Relaxed structures: Sc4Ti2MgZnN2

In Sc4Ti2MgZnN2, every Sc atom was replaced by La or Lu. Each began in the structure of Sc4Ti2MgZnN2, and the atoms and the lattice relaxed within its symmetry.

Sc4Ti2MgZnN2 (I4/mmm), relaxed in r2SCAN+rVV10:
{"group": "I4/mmm", "cell": {"a": 6.236, "c": 8.342}, "sites": [["Mg", "2a", 0, 0, 0], ["N", "4d", 0, 0.5, 0.25], ["Sc", "8f", 0.25, 0.25, 0.25], ["Ti", "4c", 0, 0.5, 0], ["Zn", "2b", 0, 0, 0.5]]}

La4Ti2MgZnN2 (I4/mmm), spin-polarized, relaxed in PBEsol:
{"group": "I4/mmm", "cell": {"a": 7.424, "c": 7.952}, "sites": [["La", "8f", 0.25, 0.25, 0.25], ["Mg", "2a", 0, 0, 0], ["N", "4d", 0, 0.5, 0.25], ["Ti", "4c", 0, 0.5, 0], ["Zn", "2b", 0, 0, 0.5]]}

La4Ti2MgZnN2 (I4/mmm), spin-polarized, relaxed in r2SCAN+rVV10:
{"group": "I4/mmm", "cell": {"a": 7.549, "c": 8.01}, "sites": [["La", "8f", 0.25, 0.25, 0.25], ["Mg", "2a", 0, 0, 0], ["N", "4d", 0, 0.5, 0.25], ["Ti", "4c", 0, 0.5, 0], ["Zn", "2b", 0, 0, 0.5]]}

La4Ti2MgZnN2 (I4/mmm), spin-polarized, relaxed in HSE06:
{"group": "I4/mmm", "cell": {"a": 7.629, "c": 7.971}, "sites": [["La", "8f", 0.25, 0.25, 0.25], ["Mg", "2a", 0, 0, 0], ["N", "4d", 0, 0.5, 0.25], ["Ti", "4c", 0, 0.5, 0], ["Zn", "2b", 0, 0, 0.5]]}

La4Ti2MgZnN2 (I4/mmm), spin-polarized, relaxed in HISS:
{"group": "I4/mmm", "cell": {"a": 7.657, "c": 7.967}, "sites": [["La", "8f", 0.25, 0.25, 0.25], ["Mg", "2a", 0, 0, 0], ["N", "4d", 0, 0.5, 0.25], ["Ti", "4c", 0, 0.5, 0], ["Zn", "2b", 0, 0, 0.5]]}

Lu4Ti2MgZnN2 (I4/mmm), unstable to distortion according to a learned potential, relaxed in PBEsol:
{"group": "I4/mmm", "cell": {"a": 6.561, "c": 8.206}, "sites": [["Lu", "8f", 0.25, 0.25, 0.25], ["Mg", "2a", 0, 0, 0], ["N", "4d", 0, 0.5, 0.25], ["Ti", "4c", 0, 0.5, 0], ["Zn", "2b", 0, 0, 0.5]]}

Lu4Ti2MgZnN2 (I4/mmm), unstable to distortion according to a learned potential, relaxed in r2SCAN+rVV10:
{"group": "I4/mmm", "cell": {"a": 6.58, "c": 8.274}, "sites": [["Lu", "8f", 0.25, 0.25, 0.25], ["Mg", "2a", 0, 0, 0], ["N", "4d", 0, 0.5, 0.25], ["Ti", "4c", 0, 0.5, 0], ["Zn", "2b", 0, 0, 0.5]]}

Lu4Ti2MgZnN2 (I4/mmm), unstable to distortion according to a learned potential, relaxed in HSE06:
{"group": "I4/mmm", "cell": {"a": 6.686, "c": 8.197}, "sites": [["Lu", "8f", 0.25, 0.25, 0.25], ["Mg", "2a", 0, 0, 0], ["N", "4d", 0, 0.5, 0.25], ["Ti", "4c", 0, 0.5, 0], ["Zn", "2b", 0, 0, 0.5]]}

Lu4Ti2MgZnN2 (I4/mmm), unstable to distortion according to a learned potential, relaxed in HISS:
{"group": "I4/mmm", "cell": {"a": 6.72, "c": 8.091}, "sites": [["Lu", "8f", 0.25, 0.25, 0.25], ["Mg", "2a", 0, 0, 0], ["N", "4d", 0, 0.5, 0.25], ["Ti", "4c", 0, 0.5, 0], ["Zn", "2b", 0, 0, 0.5]]}

Lu4Ti2MgZnN2 (I4/mmm), held on the lattice of Sc4Ti2MgZnN2, relaxed in r2SCAN:
{"group": "I4/mmm", "cell": {"a": 6.251, "c": 8.36}, "sites": [["Lu", "8f", 0.25, 0.25, 0.25], ["Mg", "2a", 0, 0, 0], ["N", "4d", 0, 0.5, 0.25], ["Ti", "4c", 0, 0.5, 0], ["Zn", "2b", 0, 0, 0.5]]}

Lu4Ti2MgZnN2 (I4/mmm), held on the lattice of Sc4Ti2MgZnN2, relaxed in PBEsol:
{"group": "I4/mmm", "cell": {"a": 6.207, "c": 8.287}, "sites": [["Lu", "8f", 0.25, 0.25, 0.25], ["Mg", "2a", 0, 0, 0], ["N", "4d", 0, 0.5, 0.25], ["Ti", "4c", 0, 0.5, 0], ["Zn", "2b", 0, 0, 0.5]]}

Lu4Ti2MgZnN2 (I4/mmm), held on the lattice of Sc4Ti2MgZnN2, relaxed in r2SCAN+rVV10:
{"group": "I4/mmm", "cell": {"a": 6.236, "c": 8.342}, "sites": [["Lu", "8f", 0.25, 0.25, 0.25], ["Mg", "2a", 0, 0, 0], ["N", "4d", 0, 0.5, 0.25], ["Ti", "4c", 0, 0.5, 0], ["Zn", "2b", 0, 0, 0.5]]}

Lu4Ti2MgZnN2 (I4/mmm), held on the lattice of Sc4Ti2MgZnN2, relaxed in HSE06:
{"group": "I4/mmm", "cell": {"a": 6.245, "c": 8.336}, "sites": [["Lu", "8f", 0.25, 0.25, 0.25], ["Mg", "2a", 0, 0, 0], ["N", "4d", 0, 0.5, 0.25], ["Ti", "4c", 0, 0.5, 0], ["Zn", "2b", 0, 0, 0.5]]}

Lu4Ti2MgZnN2 (I4/mmm), held on the lattice of Sc4Ti2MgZnN2, relaxed in HISS:
{"group": "I4/mmm", "cell": {"a": 6.232, "c": 8.316}, "sites": [["Lu", "8f", 0.25, 0.25, 0.25], ["Mg", "2a", 0, 0, 0], ["N", "4d", 0, 0.5, 0.25], ["Ti", "4c", 0, 0.5, 0], ["Zn", "2b", 0, 0, 0.5]]}
